Computed properties of Cd4Sn2Se3S5 (Pm)

Cd4Sn2Se3S5 was modelled from Cd2SnSe4 (I-42m) by replacing 62.5% of the Se by S in an ordered pattern.

HSE06: hybrid DFT (VASP), gave the structure
r2SCAN: meta-GGA DFT (VASP), relaxed for itself
PET-MAD-S 1.6: machine-learned potential, relaxed for itself

Computing times, on virtual CPUs of a shared Intel Xeon server
Method | k-points | One run
HSE06 (VASP) | 3×3×2 | 7.5 min on 16 CPUs
r2SCAN (VASP) | 4×4×3 | 5.5 min on 2 CPUs
MS2 (VASP) | 4×4×3 | 4.9 min on 2 CPUs
r2SCANh (VASP) | 2×2×2 | 2.8 min on 12 CPUs
PET-MAD-S 1.6 | n/a | under 1 s on 1 CPU
One run is the wall time to compute the 14-atom cell from scratch, at fixed geometry with those k-points, plus any analysis of its bands, orbitals and charges, which differs between methods. Semilocal runs correct the energies, forces and stresses of HSE06 (VASP) for a coarse k-mesh, and a single run's time leaves them out.

The formation energy's elemental references include the S8 molecule. The HSE06 k-mesh is coarse, which can put its gap about 0.05 eV off.

Property | HSE06 | r2SCAN | PET-MAD-S 1.6
Band gap (eV) | 2.41 | 1.82 | n/a
Formation energy (eV/atom) | −0.586 | −0.623 | −0.645
Volume per atom (Å³) | 28.34 | 27.95 | 27.90
Bulk modulus (GPa) | n/a | n/a | 29
Harmonic-mean electron mass (m_e) | n/a | 0.219 | n/a

In HSE06 the gap is direct in this ordered cell; the valence edge is mainly Se p and S p.

At 0 K, PET-MAD-S 1.6 finds no imaginary vibration in a supercell of 56 atoms.

data_Cd4Sn2Se3S5
_symmetry_space_group_name_H-M 'Pm'
_symmetry_Int_Tables_number 6
_cell_length_a 6.873
_cell_length_b 8.603
_cell_length_c 6.933
_cell_angle_alpha 90
_cell_angle_beta 104.57
_cell_angle_gamma 90
loop_
_atom_site_label
_atom_site_fract_x
_atom_site_fract_y
_atom_site_fract_z
S1 0.6143 0.2619 0.3834
S2 0.1125 0.2408 0.8825
Se1 0.6248 0 0.8505
S3 0.1402 0.5 0.3784
Se2 0.1455 0 0.367
Se3 0.6505 0.5 0.8705
Cd1 0.4947 0.2514 0.0036
Cd2 0.9981 0.2534 0.501
Sn1 0.0003 0 0.9938
Sn2 0.4996 0.5 0.4989